Relaxed structures: HfTa2NbC4

The amount of Zr in HfTa2NbC4 was varied, by putting it in place of one Ta atom in cells of 32 and 16 atoms. In each cell the atoms and the lattice relaxed.

HfTa2NbC4 (Cmmm), relaxed in PBE (Quantum ESPRESSO):
{"group": "Cmmm", "cell": {"a": 6.389, "b": 9.034, "c": 3.19}, "sites": [["C", "4h", 0.2458, 0.5, 0.5], ["C", "4i", 0, 0.2519, 0], ["Hf", "2a", 0, 0, 0], ["Nb", "2b", 0, 0.5, 0], ["Ta", "4f", 0.25, 0.25, 0.5]]}

HfTa2NbC4 (Cmmm), relaxed in MS2 (GPAW):
{"group": "Cmmm", "cell": {"a": 6.354, "b": 8.978, "c": 3.173}, "sites": [["C", "4h", 0.246, 0.5, 0.5], ["C", "4i", 0, 0.2519, 0], ["Hf", "2a", 0, 0, 0], ["Nb", "2b", 0, 0.5, 0], ["Ta", "4f", 0.25, 0.25, 0.5]]}

Zr substituting for Ta in HfTa2NbC4 (Cmmm), 12.5% Zr, relaxed in PBE (Quantum ESPRESSO):
{"group": "C2/m", "cell": {"a": 11.094, "b": 12.796, "c": 6.411, "beta": 125.24}, "sites": [["C", "4i", 0.2455, 0, 0.7408], ["C", "4i", 0.2497, 0, 0.2541], ["C", "8j", 0.0019, 0.1245, 0.2514], ["C", "8j", 0.0022, 0.3722, 0.257], ["C", "8j", 0.2497, 0.2499, 0.7455], ["Hf", "8j", 0.2497, 0.1252, 0.0002], ["Nb", "8j", 0.2494, 0.1253, 0.499], ["Ta", "2a", 0, 0, 0], ["Ta", "2c", 0, 0, 0.5], ["Ta", "2d", 0, 0.5, 0.5], ["Ta", "4g", 0, 0.2494, 0], ["Ta", "4h", 0, 0.2486, 0.5], ["Zr", "2b", 0, 0.5, 0]]}

Zr substituting for Ta in HfTa2NbC4 (Cmmm), 25% Zr, relaxed in PBE (Quantum ESPRESSO):
16
Lattice="0 0 -6.4194 -3.2198 -4.5466 -3.2097 -3.2108 4.5402 3.2097" pbc="T T T"
C -3.19 -2.255 -6.447
Ta -1.61 -2.273 -4.815
C -4.791 0.038 -4.815
C -1.637 -0.002 -4.815
C -3.19 -2.255 -3.182
Nb -3.215 -0.003 -3.21
Hf 0 0 -3.21
C -3.241 2.248 -3.237
Ta -1.61 -2.273 -1.605
C -4.794 -0.005 -1.605
C -1.64 -0.044 -1.605
Zr -1.605 2.27 -1.605
Nb -3.215 -0.003 0
Hf 0 0 0
C -3.241 2.248 0.028
Ta -1.605 2.27 1.605

Zr substituting for Ta in HfTa2NbC4 (Cmmm), 25% Zr, relaxed in MS2 (GPAW):
16
Lattice="0 0 -6.3854 -3.2022 -4.5221 -3.1927 -3.1931 4.5156 3.1927" pbc="T T T"
C -3.173 -2.243 -6.412
Ta -1.601 -2.261 -4.789
C -4.767 0.036 -4.789
C -1.627 -0.002 -4.789
C -3.173 -2.243 -3.166
Nb -3.198 -0.003 -3.193
Hf 0 0 -3.193
C -3.222 2.237 -3.22
Ta -1.601 -2.261 -1.596
C -4.769 -0.005 -1.596
C -1.629 -0.043 -1.596
Zr -1.597 2.258 -1.596
Nb -3.198 -0.003 0
Hf 0 0 0
C -3.222 2.237 0.027
Ta -1.597 2.258 1.596
